Magnetic moments of LiFeAlF6 (P321)

The starting structure is that of LiMgAlF6 (P321), with Mg replaced by Fe.

Method
VASP relaxed the atoms and the lattice in PBE+U, with PBE PAW potentials (Li_sv, F, Al, Fe_pv), a 520 eV cutoff, Gaussian smearing of 0.05 eV, U = 5.3 eV on Fe d and 3×3×5 k-points along the computed cell's own vectors. r2SCAN was run once at that geometry, with no U, from the same starting spins. The spins are collinear and spin–orbit coupling is left out, so no moment has an orbital part. An atom's moment is the part within a sphere round it, so the atoms' moments needn't add up to the cell's. In a test, such moments on V to Ni lay typically 0.2 to 0.4 μB from measured ordered moments. In a test, a search of spin orders like the one below ended with antiparallel spins for three in four known antiferromagnets, and with parallel ones for seven in eight ferromagnets.

Computing times, on virtual CPUs of a shared server
Method | k-points | Work | Runs | Total CPU time
PBE+U (VASP) | 3×3×5 | 1 cell of 27 atoms, relaxed | 4 | 3 h
r2SCAN (VASP) | 3×3×5 | 1 cell of 27 atoms, fixed geometry | 1 | 71 min
A total includes any relaxation, mostly from another method's geometry, and further runs for band edges, spin states, other properties or references, whose cells and meshes can differ.

The PBE+U formation energy is against the pure elements, each relaxed by the same method but with no U on Fe. It includes the fitted corrections of Wang et al. (2021) that the Materials Project uses: −0.462 eV for each F and −2.256 eV for each Fe. In a test on known compounds, such values lay typically 0.05 eV per atom from measured enthalpies, and over 0.18 in one case of ten. It doesn't show whether the crystal is stable against other compounds.

Structure
The crystal is trigonal, P321 (No. 150), with a = 8.534 Å, c = 4.735 Å. These and the sites are of the conventional cell, and the computed one has 27 atoms.

Element | Site | Position | Spin moment in PBE+U (μB) | Spin moment in r2SCAN (μB)
Li | 3f | 0, 0.7073, 1/2 | 0.00 | 0.00
F | 6g | 0.0966, 0.2055, 0.2168 | 0.02 | 0.02
F | 6g | 0.1305, 0.5765, 0.2755 | 0.02 | 0.03
F | 6g | 0.4614, 0.2255, 0.2881 | 0.02 | 0.02
Al | 1a | 0, 0, 0 | 0.00 | 0.00
Al | 2d | 1/3, 2/3, 0.4985 | 0.00 | 0.00
Fe | 3e | 0, 0.3629, 0 | 3.80 | 3.72

Results
Net spin moment of the 27-atom cell: PBE+U gives 12.00 μB, r2SCAN gives 12.00 μB
Formation energy: PBE+U gives −3.320 eV/atom
Volume: PBE+U gives 11.06 Å³ per atom

In PBE+U the state given has parallel spins, and a gap at the computed k-points. Its spins started with sizes of 5 μB on Fe. The crystal was first relaxed from a start with parallel spins, and one other pattern of signs was then tried at that geometry. The first state is the one given. The other had antiparallel spins that don't cancel, with a net moment of 4.00 μB for this cell, and lay within 1 meV per atom of Fe of it, above or below. So small a difference leaves the true order open. The relaxation kept the symmetry of the atoms and their starting spins. Any distortions of under 0.02 Å were then averaged out.